Relaxed structures: InGa5As6

In InGa5As6, every As atom was replaced by P or Sb. Each began in the structure of InGa5As6, and the atoms and the lattice relaxed within its symmetry.

InGa5As6 (P31m), relaxed in r2SCAN (our DFT code):
{"group": "P31m", "cell": {"a": 7.007, "c": 6.666}, "sites": [["As", "1a", 0, 0, 0.8955], ["As", "2b", "1/3", "2/3", 0.8704], ["As", "3c", 0, 0.3519, 0.3692], ["Ga", "2b", "1/3", "2/3", 0.4997], ["Ga", "3c", 0, 0.3385, 0], ["In", "1a", 0, 0, 0.5007]]}

InGa5As6 (P31m), relaxed in AM05 (VASP):
{"group": "P31m", "cell": {"a": 7.008, "c": 6.659}, "sites": [["As", "1a", 0, 0, 0.8952], ["As", "2b", "1/3", "2/3", 0.8707], ["As", "3c", 0, 0.3514, 0.3694], ["Ga", "2b", "1/3", "2/3", 0.4998], ["Ga", "3c", 0, 0.3383, 0.9997], ["In", "1a", 0, 0, 0.5005]]}

InGa5As6 (P31m), relaxed in SCAN+rVV10 (VASP):
{"group": "P31m", "cell": {"a": 6.978, "c": 6.645}, "sites": [["As", "1a", 0, 0, 0.8939], ["As", "2b", "1/3", "2/3", 0.8707], ["As", "3c", 0, 0.3517, 0.3693], ["Ga", "2b", "1/3", "2/3", 0.5003], ["Ga", "3c", 0, 0.3385, 0.0003], ["In", "1a", 0, 0, 0.4993]]}

InGa5P6 (P31m), relaxed in PBEsol (our DFT code):
{"group": "P31m", "cell": {"a": 6.728, "c": 6.397}, "sites": [["Ga", "2b", "1/3", "2/3", 0.5], ["Ga", "3c", 0, 0.3386, 0.9998], ["In", "1a", 0, 0, 0.5005], ["P", "1a", 0, 0, 0.8964], ["P", "2b", "1/3", "2/3", 0.8705], ["P", "3c", 0, 0.3527, 0.3689]]}

InGa5P6 (P31m), relaxed in AM05 (VASP):
{"group": "P31m", "cell": {"a": 6.733, "c": 6.397}, "sites": [["Ga", "2b", "1/3", "2/3", 0.4999], ["Ga", "3c", 0, 0.3386, 0.9998], ["In", "1a", 0, 0, 0.5004], ["P", "1a", 0, 0, 0.8964], ["P", "2b", "1/3", "2/3", 0.8706], ["P", "3c", 0, 0.3526, 0.369]]}

InGa5P6 (P31m), relaxed in SCAN+rVV10 (VASP):
{"group": "P31m", "cell": {"a": 6.723, "c": 6.406}, "sites": [["Ga", "2b", "1/3", "2/3", 0.4996], ["Ga", "3c", 0, 0.3382, 0.0004], ["In", "1a", 0, 0, 0.5023], ["P", "1a", 0, 0, 0.8962], ["P", "2b", "1/3", "2/3", 0.8696], ["P", "3c", 0, 0.3521, 0.3686]]}

InGa5Sb6 (P31m), relaxed in PBEsol (our DFT code):
{"group": "P31m", "cell": {"a": 7.542, "c": 7.175}, "sites": [["Ga", "2b", "1/3", "2/3", 0.5003], ["Ga", "3c", 0, 0.3379, 0.9995], ["In", "1a", 0, 0, 0.5011], ["Sb", "1a", 0, 0, 0.8932], ["Sb", "2b", "1/3", "2/3", 0.8709], ["Sb", "3c", 0, 0.3495, 0.3696]]}

InGa5Sb6 (P31m), relaxed in AM05 (VASP):
{"group": "P31m", "cell": {"a": 7.563, "c": 7.191}, "sites": [["Ga", "2b", "1/3", "2/3", 0.5001], ["Ga", "3c", 0, 0.3379, 0.9995], ["In", "1a", 0, 0, 0.501], ["Sb", "1a", 0, 0, 0.893], ["Sb", "2b", "1/3", "2/3", 0.871], ["Sb", "3c", 0, 0.3493, 0.3698]]}

InGa5Sb6 (P31m), relaxed in SCAN+rVV10 (VASP):
{"group": "P31m", "cell": {"a": 7.532, "c": 7.18}, "sites": [["Ga", "2b", "1/3", "2/3", 0.5002], ["Ga", "3c", 0, 0.3381, 0.9998], ["In", "1a", 0, 0, 0.5021], ["Sb", "1a", 0, 0, 0.893], ["Sb", "2b", "1/3", "2/3", 0.8704], ["Sb", "3c", 0, 0.3491, 0.3694]]}

InGa5P6 (P31m), held on the lattice of InGa5As6, relaxed in r2SCAN (our DFT code):
{"group": "P31m", "cell": {"a": 7.007, "c": 6.666}, "sites": [["Ga", "2b", "1/3", "2/3", 0.4981], ["Ga", "3c", 0, 0.3386, 0.0004], ["In", "1a", 0, 0, 0.5005], ["P", "1a", 0, 0, 0.8956], ["P", "2b", "1/3", "2/3", 0.8707], ["P", "3c", 0, 0.3521, 0.3697]]}

InGa5P6 (P31m), held on the lattice of InGa5As6, relaxed in PBEsol (our DFT code):
{"group": "P31m", "cell": {"a": 6.994, "c": 6.65}, "sites": [["Ga", "2b", "1/3", "2/3", 0.4984], ["Ga", "3c", 0, 0.3384, 0.0002], ["In", "1a", 0, 0, 0.5004], ["P", "1a", 0, 0, 0.8953], ["P", "2b", "1/3", "2/3", 0.8708], ["P", "3c", 0, 0.3517, 0.3698]]}

InGa5P6 (P31m), held on the lattice of InGa5As6, relaxed in AM05 (VASP):
{"group": "P31m", "cell": {"a": 7.008, "c": 6.659}, "sites": [["Ga", "2b", "1/3", "2/3", 0.4982], ["Ga", "3c", 0, 0.3383, 0.0002], ["In", "1a", 0, 0, 0.5003], ["P", "1a", 0, 0, 0.8952], ["P", "2b", "1/3", "2/3", 0.8709], ["P", "3c", 0, 0.3515, 0.3699]]}

InGa5P6 (P31m), held on the lattice of InGa5As6, relaxed in SCAN+rVV10 (VASP):
{"group": "P31m", "cell": {"a": 6.978, "c": 6.645}, "sites": [["Ga", "2b", "1/3", "2/3", 0.4997], ["Ga", "3c", 0, 0.3385, 0.0008], ["In", "1a", 0, 0, 0.4985], ["P", "1a", 0, 0, 0.8938], ["P", "2b", "1/3", "2/3", 0.871], ["P", "3c", 0, 0.3521, 0.3693]]}
